Relaxed structures: Ag2Bi2O2SSe

In Ag2Bi2O2SSe, one S atom in 4 was replaced by P, Cl or Te. All runs used one cell of 32 atoms, in which the atoms and the lattice relaxed.

Ag2Bi2O2SSe (P4mm), relaxed in r2SCAN+D3(BJ)-ATM:
{"group": "P4mm", "cell": {"a": 3.953, "c": 9.319}, "sites": [["Ag", "2c", 0, 0.5, 0.0002], ["Bi", "1a", 0, 0, 0.6453], ["Bi", "1b", 0.5, 0.5, 0.3798], ["O", "2c", 0, 0.5, 0.5137], ["S", "1b", 0.5, 0.5, 0.808], ["Se", "1a", 0, 0, 0.2093]]}

P substituting for S in Ag2Bi2O2SSe (P4mm), 1 in 4, spin-polarized, relaxed in r2SCAN+D3(BJ):
{"group": "I4mm", "cell": {"a": 7.897, "c": 18.623}, "sites": [["Ag", "8d", 0, 0.2473, 0.252], ["Ag", "8d", 0, 0.2501, 0.7494], ["Bi", "2a", 0, 0, 0.0592], ["Bi", "2a", 0, 0, 0.5613], ["Bi", "4b", 0, 0.5, 0.0598], ["Bi", "8c", 0.2485, 0.2485, 0.4271], ["O", "8d", 0, 0.2502, 0.9934], ["O", "8d", 0, 0.2512, 0.4932], ["P", "2a", 0, 0, 0.3416], ["S", "2a", 0, 0, 0.8456], ["S", "4b", 0, 0.5, 0.3447], ["Se", "8c", 0.2486, 0.2486, 0.6456]]}

P substituting for S in Ag2Bi2O2SSe (P4mm), 1 in 4, spin-polarized, relaxed in rVV10:
{"group": "I4mm", "cell": {"a": 8.053, "c": 19.083}, "sites": [["Ag", "8d", 0, 0.2472, 0.2527], ["Ag", "8d", 0, 0.2502, 0.7493], ["Bi", "2a", 0, 0, 0.0595], ["Bi", "2a", 0, 0, 0.5606], ["Bi", "4b", 0, 0.5, 0.0594], ["Bi", "8c", 0.2495, 0.2495, 0.4277], ["O", "8d", 0, 0.2498, 0.9935], ["O", "8d", 0, 0.2513, 0.4927], ["P", "2a", 0, 0, 0.3408], ["S", "2a", 0, 0, 0.8461], ["S", "4b", 0, 0.5, 0.3449], ["Se", "8c", 0.2484, 0.2484, 0.6451]]}

P substituting for S in Ag2Bi2O2SSe (P4mm), 1 in 4, spin-polarized, relaxed in r2SCAN+D3(BJ)-ATM:
{"group": "I4mm", "cell": {"a": 7.909, "c": 18.677}, "sites": [["Ag", "8d", 0, 0.2473, 0.252], ["Ag", "8d", 0, 0.2502, 0.7494], ["Bi", "2a", 0, 0, 0.059], ["Bi", "2a", 0, 0, 0.5612], ["Bi", "4b", 0, 0.5, 0.0596], ["Bi", "8c", 0.2486, 0.2486, 0.4274], ["O", "8d", 0, 0.2502, 0.9934], ["O", "8d", 0, 0.2512, 0.4932], ["P", "2a", 0, 0, 0.3414], ["S", "2a", 0, 0, 0.8454], ["S", "4b", 0, 0.5, 0.3445], ["Se", "8c", 0.2486, 0.2486, 0.6456]]}

Cl substituting for S in Ag2Bi2O2SSe (P4mm), 1 in 4, relaxed in r2SCAN+D3(BJ):
{"group": "I4mm", "cell": {"a": 7.951, "c": 18.589}, "sites": [["Ag", "8d", 0, 0.2479, 0.7507], ["Ag", "8d", 0, 0.255, 0.2455], ["Bi", "2a", 0, 0, 0.0638], ["Bi", "2a", 0, 0, 0.5579], ["Bi", "4b", 0, 0.5, 0.0598], ["Bi", "8c", 0.2454, 0.2454, 0.9295], ["Cl", "2a", 0, 0, 0.3534], ["O", "8d", 0, 0.2481, 0.9943], ["O", "8d", 0, 0.2518, 0.4925], ["S", "2a", 0, 0, 0.8479], ["S", "4b", 0, 0.5, 0.3437], ["Se", "8c", 0.2484, 0.2484, 0.6449]]}

Cl substituting for S in Ag2Bi2O2SSe (P4mm), 1 in 4, relaxed in rVV10:
{"group": "I4mm", "cell": {"a": 8.097, "c": 19.051}, "sites": [["Ag", "8d", 0, 0.2479, 0.7512], ["Ag", "8d", 0, 0.2551, 0.2452], ["Bi", "2a", 0, 0, 0.0631], ["Bi", "2a", 0, 0, 0.5573], ["Bi", "4b", 0, 0.5, 0.0595], ["Bi", "8c", 0.2456, 0.2456, 0.9296], ["Cl", "2a", 0, 0, 0.3542], ["O", "8d", 0, 0.2482, 0.9942], ["O", "8d", 0, 0.2517, 0.4924], ["S", "2a", 0, 0, 0.8486], ["S", "4b", 0, 0.5, 0.3443], ["Se", "8c", 0.2485, 0.2485, 0.6446]]}

Cl substituting for S in Ag2Bi2O2SSe (P4mm), 1 in 4, relaxed in r2SCAN+D3(BJ)-ATM:
{"group": "I4mm", "cell": {"a": 7.963, "c": 18.637}, "sites": [["Ag", "8d", 0, 0.2478, 0.7508], ["Ag", "8d", 0, 0.2553, 0.2453], ["Bi", "2a", 0, 0, 0.0637], ["Bi", "2a", 0, 0, 0.5576], ["Bi", "4b", 0, 0.5, 0.0596], ["Bi", "8c", 0.2454, 0.2454, 0.9298], ["Cl", "2a", 0, 0, 0.3532], ["O", "8d", 0, 0.2481, 0.9944], ["O", "8d", 0, 0.2518, 0.4925], ["S", "2a", 0, 0, 0.8479], ["S", "4b", 0, 0.5, 0.3436], ["Se", "8c", 0.2485, 0.2485, 0.645]]}

Te substituting for S in Ag2Bi2O2SSe (P4mm), 1 in 4, relaxed in r2SCAN+D3(BJ):
{"group": "I4mm", "cell": {"a": 7.935, "c": 18.852}, "sites": [["Ag", "8d", 0, 0.2493, 0.753], ["Ag", "8d", 0, 0.2561, 0.2411], ["Bi", "2a", 0, 0, 0.0618], ["Bi", "2a", 0, 0, 0.5603], ["Bi", "4b", 0, 0.5, 0.0601], ["Bi", "8c", 0.2473, 0.2473, 0.9299], ["O", "8d", 0, 0.2483, 0.9961], ["O", "8d", 0, 0.2528, 0.4937], ["S", "2a", 0, 0, 0.8479], ["S", "4b", 0, 0.5, 0.3458], ["Se", "8c", 0.2437, 0.2437, 0.6446], ["Te", "2a", 0, 0, 0.3442]]}

Te substituting for S in Ag2Bi2O2SSe (P4mm), 1 in 4, relaxed in rVV10:
{"group": "I4mm", "cell": {"a": 8.083, "c": 19.316}, "sites": [["Ag", "8d", 0, 0.2501, 0.7536], ["Ag", "8d", 0, 0.2553, 0.2407], ["Bi", "2a", 0, 0, 0.0617], ["Bi", "2a", 0, 0, 0.5597], ["Bi", "4b", 0, 0.5, 0.0596], ["Bi", "8c", 0.2471, 0.2471, 0.93], ["O", "8d", 0, 0.2483, 0.9961], ["O", "8d", 0, 0.2525, 0.4935], ["S", "2a", 0, 0, 0.8485], ["S", "4b", 0, 0.5, 0.3467], ["Se", "8c", 0.2433, 0.2433, 0.6443], ["Te", "2a", 0, 0, 0.3442]]}

Te substituting for S in Ag2Bi2O2SSe (P4mm), 1 in 4, relaxed in r2SCAN+D3(BJ)-ATM:
{"group": "I4mm", "cell": {"a": 7.945, "c": 18.907}, "sites": [["Ag", "8d", 0, 0.2494, 0.7532], ["Ag", "8d", 0, 0.2561, 0.241], ["Bi", "2a", 0, 0, 0.0615], ["Bi", "2a", 0, 0, 0.5602], ["Bi", "4b", 0, 0.5, 0.0599], ["Bi", "8c", 0.2475, 0.2475, 0.9301], ["O", "8d", 0, 0.2483, 0.9961], ["O", "8d", 0, 0.2528, 0.4937], ["S", "2a", 0, 0, 0.8478], ["S", "4b", 0, 0.5, 0.3457], ["Se", "8c", 0.2435, 0.2435, 0.6447], ["Te", "2a", 0, 0, 0.344]]}
